Magnetic moments of CrVMoO7 (P-1)

The starting structure is Materials Project mp-19015.

VASP relaxed the atoms and the lattice in PBE+U, with PBE PAW potentials (O, V_pv, Cr_pv, Mo_pv), a 520 eV cutoff, Gaussian smearing of 0.05 eV, U = 3.25 eV on V d, U = 3.7 eV on Cr d, U = 4.38 eV on Mo d and 4×4×3 k-points along the computed cell's own vectors. r2SCAN was run once at that geometry, with no U, from the same starting spins. Its potential for Cr has the 3p shell in the core. The spins are collinear and spin–orbit coupling is left out, so no moment has an orbital part. An atom's moment is the part within a sphere round it, so the atoms' moments needn't add up to the cell's. In a test, such moments on V to Ni lay typically 0.2 to 0.4 μB from measured ordered moments. In a test, a search of spin orders like the one below ended with antiparallel spins for three in four known antiferromagnets, and with parallel ones for seven in eight ferromagnets.

Computing times, on virtual CPUs of a shared Intel Xeon server
Method | k-points | Work | Runs | Total CPU time
PBE+U (VASP) | 4×4×3 | 1 cell of 20 atoms, relaxed | 3 | 86 min
r2SCAN (VASP) | 4×4×3 | 1 cell of 20 atoms, fixed geometry | 1 | 68 min
A total includes any relaxation, mostly from another method's geometry, and further runs for band edges, spin states, other properties or references, whose cells and meshes can differ.

The PBE+U formation energy is against the pure elements, each relaxed by the same method but with no U on V, Cr or Mo. It includes the fitted corrections of Wang et al. (2021) that the Materials Project uses: −0.687 eV for each O, −1.700 eV for each V, −1.999 eV for each Cr and −3.202 eV for each Mo. In a test on known compounds, such values lay typically 0.05 eV per atom from measured enthalpies, and over 0.18 in one case of ten. It doesn't show whether the crystal is stable against other compounds.

Property | Method and value
Net spin moment of the 20-atom cell | PBE+U gives 6.00 μB, r2SCAN gives 6.00 μB
Formation energy | PBE+U gives −2.230 eV/atom
Volume | PBE+U gives 14.82 Å³ per atom

In PBE+U the state given has parallel spins, and a gap at the computed k-points. Its spins started with sizes of 3 μB on V, 4 μB on Cr and 1 μB on Mo. The crystal was first relaxed from a start with parallel spins, and one other pattern of signs was then tried at that geometry. The first state is the one given. The other had antiparallel spins that cancel, and lay 4 meV per atom of Cr above it. So small a difference leaves the true order open. The relaxation kept the symmetry of the atoms and their starting spins. Any distortions of under 0.02 Å were then averaged out.

The crystal is triclinic (P-1). Its 20-atom cell in fractional coordinates:
a, b, c = 5.624, 6.752, 8.001 Å; α, β, γ = 96.16°, 90.12°, 101.08°
O 0.7726 0.0418 0.8991
O 0.2274 0.9582 0.1009
O 0.4307 0.7045 0.7672
O 0.5693 0.2955 0.2328
O 0.9331 0.685 0.7815
O 0.0669 0.315 0.2185
O 0.2034 0.9884 0.6134
O 0.7966 0.0116 0.3866
O 0.1075 0.3778 0.5754
O 0.8925 0.6222 0.4246
O 0.333 0.2944 0.8928
O 0.667 0.7056 0.1072
O 0.5881 0.3059 0.5845
O 0.4119 0.6941 0.4155
V 0.6904 0.7613 0.3354
V 0.3096 0.2387 0.6646
Cr 0.1707 0.6882 0.5955
Cr 0.8293 0.3118 0.4045
Mo 0.7023 0.7854 0.8894
Mo 0.2977 0.2146 0.1106

Spin moments in μB, in the same order of atoms:
PBE+U: 0.00 0.00 −0.01 −0.01 −0.01 −0.01 −0.04 −0.04 −0.04 −0.04 0.00 0.00 −0.03 −0.03 0.12 0.12 2.88 2.88 0.04 0.04
r2SCAN: 0.00 0.00 0.00 0.00 −0.01 −0.01 −0.04 −0.04 −0.02 −0.02 0.01 0.01 −0.02 −0.02 0.14 0.14 2.80 2.80 0.04 0.04